Relaxed structures: ZrSnSe4

In ZrSnSe4, every Se atom was replaced by S or Te. Each began in the structure of ZrSnSe4, and the atoms and the lattice relaxed within its symmetry.

ZrSnTe4 (P-4m2), unstable to distortion according to a learned potential, relaxed in PBEsol (Quantum ESPRESSO):
{"group": "P-4m2", "cell": {"a": 4.94, "c": 7.523}, "sites": [["Sn", "1a", 0, 0, 0], ["Te", "2g", 0, 0.5, 0.3093], ["Te", "2g", 0, 0.5, 0.7706], ["Zr", "1c", 0.5, 0.5, 0.5]]}

ZrSnS4 (P-4m2), held on the lattice of ZrSnSe4, relaxed in PBEsol (Quantum ESPRESSO):
{"group": "P-4m2", "cell": {"a": 4.578, "c": 6.999}, "sites": [["S", "2g", 0, 0.5, 0.3419], ["S", "2g", 0, 0.5, 0.8112], ["Sn", "1a", 0, 0, 0], ["Zr", "1c", 0.5, 0.5, 0.5]]}
